Relaxed structures: Na3P

In Na3P, every Na atom was replaced by K or Rb. Each began in the structure of Na3P, and the atoms and the lattice relaxed within its symmetry.

Na3P (P63/mmc), relaxed in HSE06 (VASP):
{"group": "P6_3/mmc", "cell": {"a": 4.926, "c": 8.774}, "sites": [["Na", "2b", 0, 0, 0.25], ["Na", "4f", "1/3", "2/3", 0.5804], ["P", "2c", "1/3", "2/3", 0.25]]}

Na3P (P63/mmc), relaxed in SCAN (VASP):
{"group": "P6_3/mmc", "cell": {"a": 4.897, "c": 8.755}, "sites": [["Na", "2b", 0, 0, 0.25], ["Na", "4f", "1/3", "2/3", 0.5819], ["P", "2c", "1/3", "2/3", 0.25]]}

Na3P (P63/mmc), relaxed in TM (VASP):
{"group": "P6_3/mmc", "cell": {"a": 4.888, "c": 8.702}, "sites": [["Na", "2b", 0, 0, 0.25], ["Na", "4f", "1/3", "2/3", 0.5792], ["P", "2c", "1/3", "2/3", 0.25]]}

Na3P (P63/mmc), relaxed in TPSSh (VASP):
{"group": "P6_3/mmc", "cell": {"a": 4.961, "c": 8.839}, "sites": [["Na", "2b", 0, 0, 0.25], ["Na", "4f", "1/3", "2/3", 0.581], ["P", "2c", "1/3", "2/3", 0.25]]}

K3P (P63/mmc), relaxed in PBEsol (Quantum ESPRESSO):
{"group": "P6_3/mmc", "cell": {"a": 5.605, "c": 9.913}, "sites": [["K", "2b", 0, 0, 0.25], ["K", "4f", "1/3", "2/3", 0.5798], ["P", "2c", "1/3", "2/3", 0.25]]}

K3P (P63/mmc), relaxed in TM (VASP):
{"group": "P6_3/mmc", "cell": {"a": 5.633, "c": 9.97}, "sites": [["K", "2b", 0, 0, 0.25], ["K", "4f", "1/3", "2/3", 0.5805], ["P", "2c", "1/3", "2/3", 0.25]]}

K3P (P63/mmc), relaxed in TPSSh (VASP):
{"group": "P6_3/mmc", "cell": {"a": 5.732, "c": 10.143}, "sites": [["K", "2b", 0, 0, 0.25], ["K", "4f", "1/3", "2/3", 0.5793], ["P", "2c", "1/3", "2/3", 0.25]]}

K3P (P63/mmc), relaxed in BLYP (SIESTA):
{"group": "P6_3/mmc", "cell": {"a": 5.827, "c": 10.251}, "sites": [["K", "2b", 0, 0, 0.25], ["K", "4f", "1/3", "2/3", 0.5776], ["P", "2c", "1/3", "2/3", 0.25]]}

Rb3P (P63/mmc), relaxed in PBEsol (Quantum ESPRESSO):
{"group": "P6_3/mmc", "cell": {"a": 5.9, "c": 10.411}, "sites": [["P", "2c", "1/3", "2/3", 0.25], ["Rb", "2b", 0, 0, 0.25], ["Rb", "4f", "1/3", "2/3", 0.5795]]}

Rb3P (P63/mmc), relaxed in r2SCAN (VASP):
{"group": "P6_3/mmc", "cell": {"a": 5.969, "c": 10.531}, "sites": [["P", "2c", "1/3", "2/3", 0.25], ["Rb", "2b", 0, 0, 0.25], ["Rb", "4f", "1/3", "2/3", 0.5806]]}

Rb3P (P63/mmc), relaxed in LDA (VASP):
{"group": "P6_3/mmc", "cell": {"a": 5.77, "c": 10.194}, "sites": [["P", "2c", "1/3", "2/3", 0.25], ["Rb", "2b", 0, 0, 0.25], ["Rb", "4f", "1/3", "2/3", 0.5812]]}

Rb3P (P63/mmc), relaxed in SCAN (VASP):
{"group": "P6_3/mmc", "cell": {"a": 5.949, "c": 10.505}, "sites": [["P", "2c", "1/3", "2/3", 0.25], ["Rb", "2b", 0, 0, 0.25], ["Rb", "4f", "1/3", "2/3", 0.5807]]}

Rb3P (P63/mmc), relaxed in BLYP (SIESTA):
{"group": "P6_3/mmc", "cell": {"a": 6.174, "c": 10.738}, "sites": [["P", "2c", "1/3", "2/3", 0.25], ["Rb", "2b", 0, 0, 0.25], ["Rb", "4f", "1/3", "2/3", 0.5759]]}
